Relaxed structures: Hf2TiInN

One point defect at a time was put into Hf2TiInN: Ti vacancy; Hf-on-Ti antisite; Ti-on-In antisite. The perfect cell has 30 atoms. Its lattice was held, and the atoms relaxed.

Hf2TiInN (P4/mmm), relaxed in TM (VASP):
{"group": "P4/mmm", "cell": {"a": 4.484, "c": 4.079}, "sites": [["Hf", "2e", 0, 0.5, 0.5], ["In", "1c", 0.5, 0.5, 0], ["N", "1b", 0, 0, 0.5], ["Ti", "1a", 0, 0, 0]]}

A neutral Ti vacancy in Hf2TiInN (P4/mmm), 30-atom cell, relaxed in r2SCAN (our DFT code):
{"group": "I4/mmm", "cell": {"a": 6.402, "c": 24.332}, "sites": [["Hf", "8f", 0.25, 0.25, 0.25], ["Hf", "16m", 0.2447, 0.2447, 0.0821], ["In", "4c", 0, 0.5, 0], ["In", "8g", 0, 0.5, 0.1662], ["N", "4e", 0, 0, 0.0832], ["N", "4e", 0, 0, 0.2504], ["N", "4e", 0, 0, 0.4162], ["Ti", "2b", 0, 0, 0.5], ["Ti", "4e", 0, 0, 0.1685], ["Ti", "4e", 0, 0, 0.3324]]}

A neutral Ti vacancy in Hf2TiInN (P4/mmm), 30-atom cell, relaxed in PBEsol (our DFT code):
{"group": "I4/mmm", "cell": {"a": 6.329, "c": 24.352}, "sites": [["Hf", "8f", 0.25, 0.25, 0.25], ["Hf", "16m", 0.2452, 0.2452, 0.082], ["In", "4c", 0, 0.5, 0], ["In", "8g", 0, 0.5, 0.1661], ["N", "4e", 0, 0, 0.0825], ["N", "4e", 0, 0, 0.2501], ["N", "4e", 0, 0, 0.4162], ["Ti", "2b", 0, 0, 0.5], ["Ti", "4e", 0, 0, 0.1682], ["Ti", "4e", 0, 0, 0.3323]]}

A neutral Ti vacancy in Hf2TiInN (P4/mmm), 30-atom cell, relaxed in TM (VASP):
{"group": "I4/mmm", "cell": {"a": 6.342, "c": 24.472}, "sites": [["Hf", "8f", 0.25, 0.25, 0.25], ["Hf", "16m", 0.2451, 0.2451, 0.082], ["In", "4c", 0, 0.5, 0], ["In", "8g", 0, 0.5, 0.166], ["N", "4e", 0, 0, 0.0812], ["N", "4e", 0, 0, 0.2498], ["N", "4e", 0, 0, 0.4161], ["Ti", "2b", 0, 0, 0.5], ["Ti", "4e", 0, 0, 0.1676], ["Ti", "4e", 0, 0, 0.3322]]}

A neutral Ti vacancy in Hf2TiInN (P4/mmm), 30-atom cell, relaxed in r2SCAN+SOC (our DFT code):
{"group": "I4/mmm", "cell": {"a": 6.396, "c": 24.348}, "sites": [["Hf", "8f", 0.25, 0.25, 0.25], ["Hf", "16m", 0.2447, 0.2447, 0.0821], ["In", "4c", 0, 0.5, 0], ["In", "8g", 0, 0.5, 0.1662], ["N", "4e", 0, 0, 0.0832], ["N", "4e", 0, 0, 0.2504], ["N", "4e", 0, 0, 0.4162], ["Ti", "2b", 0, 0, 0.5], ["Ti", "4e", 0, 0, 0.1685], ["Ti", "4e", 0, 0, 0.3324]]}

A neutral Hf-on-Ti antisite in Hf2TiInN (P4/mmm), 30-atom cell, relaxed in r2SCAN (our DFT code):
{"group": "I4/mmm", "cell": {"a": 6.402, "c": 24.332}, "sites": [["Hf", "2a", 0, 0, 0], ["Hf", "8f", 0.25, 0.25, 0.25], ["Hf", "16m", 0.2491, 0.2491, 0.415], ["In", "4c", 0, 0.5, 0], ["In", "8g", 0, 0.5, 0.1675], ["N", "4e", 0, 0, 0.0877], ["N", "4e", 0, 0, 0.2515], ["N", "4e", 0, 0, 0.417], ["Ti", "2b", 0, 0, 0.5], ["Ti", "4e", 0, 0, 0.169], ["Ti", "4e", 0, 0, 0.3339]]}

A neutral Hf-on-Ti antisite in Hf2TiInN (P4/mmm), 30-atom cell, relaxed in PBEsol (our DFT code):
{"group": "I4/mmm", "cell": {"a": 6.329, "c": 24.352}, "sites": [["Hf", "2a", 0, 0, 0], ["Hf", "8f", 0.25, 0.25, 0.25], ["Hf", "16m", 0.2492, 0.2492, 0.415], ["In", "4c", 0, 0.5, 0], ["In", "8g", 0, 0.5, 0.1675], ["N", "4e", 0, 0, 0.0878], ["N", "4e", 0, 0, 0.2515], ["N", "4e", 0, 0, 0.4169], ["Ti", "2b", 0, 0, 0.5], ["Ti", "4e", 0, 0, 0.1691], ["Ti", "4e", 0, 0, 0.3338]]}

A neutral Hf-on-Ti antisite in Hf2TiInN (P4/mmm), 30-atom cell, relaxed in TM (VASP):
{"group": "I4/mmm", "cell": {"a": 6.342, "c": 24.472}, "sites": [["Hf", "2a", 0, 0, 0], ["Hf", "8f", 0.25, 0.25, 0.25], ["Hf", "16m", 0.2493, 0.2493, 0.415], ["In", "4c", 0, 0.5, 0], ["In", "8g", 0, 0.5, 0.1675], ["N", "4e", 0, 0, 0.0873], ["N", "4e", 0, 0, 0.2513], ["N", "4e", 0, 0, 0.4169], ["Ti", "2b", 0, 0, 0.5], ["Ti", "4e", 0, 0, 0.1688], ["Ti", "4e", 0, 0, 0.3338]]}

A neutral Hf-on-Ti antisite in Hf2TiInN (P4/mmm), 30-atom cell, relaxed in r2SCAN+SOC (our DFT code):
{"group": "I4/mmm", "cell": {"a": 6.396, "c": 24.348}, "sites": [["Hf", "2a", 0, 0, 0], ["Hf", "8f", 0.25, 0.25, 0.25], ["Hf", "16m", 0.2491, 0.2491, 0.415], ["In", "4c", 0, 0.5, 0], ["In", "8g", 0, 0.5, 0.1675], ["N", "4e", 0, 0, 0.0877], ["N", "4e", 0, 0, 0.2515], ["N", "4e", 0, 0, 0.417], ["Ti", "2b", 0, 0, 0.5], ["Ti", "4e", 0, 0, 0.1689], ["Ti", "4e", 0, 0, 0.3338]]}

A neutral Ti-on-In antisite in Hf2TiInN (P4/mmm), 30-atom cell, relaxed in r2SCAN (our DFT code):
{"group": "I4/mmm", "cell": {"a": 6.402, "c": 24.332}, "sites": [["Hf", "8f", 0.25, 0.25, 0.25], ["Hf", "16m", 0.2458, 0.2458, 0.0808], ["In", "2b", 0, 0, 0.5], ["In", "4e", 0, 0, 0.1664], ["In", "4e", 0, 0, 0.335], ["N", "4d", 0, 0.5, 0.25], ["N", "8g", 0, 0.5, 0.0849], ["Ti", "2a", 0, 0, 0], ["Ti", "4c", 0, 0.5, 0], ["Ti", "8g", 0, 0.5, 0.1674]]}

A neutral Ti-on-In antisite in Hf2TiInN (P4/mmm), 30-atom cell, relaxed in PBEsol (our DFT code):
{"group": "I4/mmm", "cell": {"a": 6.329, "c": 24.352}, "sites": [["Hf", "8f", 0.25, 0.25, 0.25], ["Hf", "16m", 0.2459, 0.2459, 0.0808], ["In", "2b", 0, 0, 0.5], ["In", "4e", 0, 0, 0.1664], ["In", "4e", 0, 0, 0.3352], ["N", "4d", 0, 0.5, 0.25], ["N", "8g", 0, 0.5, 0.0845], ["Ti", "2a", 0, 0, 0], ["Ti", "4c", 0, 0.5, 0], ["Ti", "8g", 0, 0.5, 0.1672]]}

A neutral Ti-on-In antisite in Hf2TiInN (P4/mmm), 30-atom cell, relaxed in TM (VASP):
{"group": "I4/mmm", "cell": {"a": 6.342, "c": 24.472}, "sites": [["Hf", "8f", 0.25, 0.25, 0.25], ["Hf", "16m", 0.2462, 0.2462, 0.0811], ["In", "2b", 0, 0, 0.5], ["In", "4e", 0, 0, 0.1665], ["In", "4e", 0, 0, 0.335], ["N", "4d", 0, 0.5, 0.25], ["N", "8g", 0, 0.5, 0.0846], ["Ti", "2a", 0, 0, 0], ["Ti", "4c", 0, 0.5, 0], ["Ti", "8g", 0, 0.5, 0.1672]]}

A neutral Ti-on-In antisite in Hf2TiInN (P4/mmm), 30-atom cell, relaxed in r2SCAN+SOC (our DFT code):
{"group": "I4/mmm", "cell": {"a": 6.396, "c": 24.348}, "sites": [["Hf", "8f", 0.25, 0.25, 0.25], ["Hf", "16m", 0.2458, 0.2458, 0.0808], ["In", "2b", 0, 0, 0.5], ["In", "4e", 0, 0, 0.1664], ["In", "4e", 0, 0, 0.3349], ["N", "4d", 0, 0.5, 0.25], ["N", "8g", 0, 0.5, 0.0849], ["Ti", "2a", 0, 0, 0], ["Ti", "4c", 0, 0.5, 0], ["Ti", "8g", 0, 0.5, 0.1674]]}
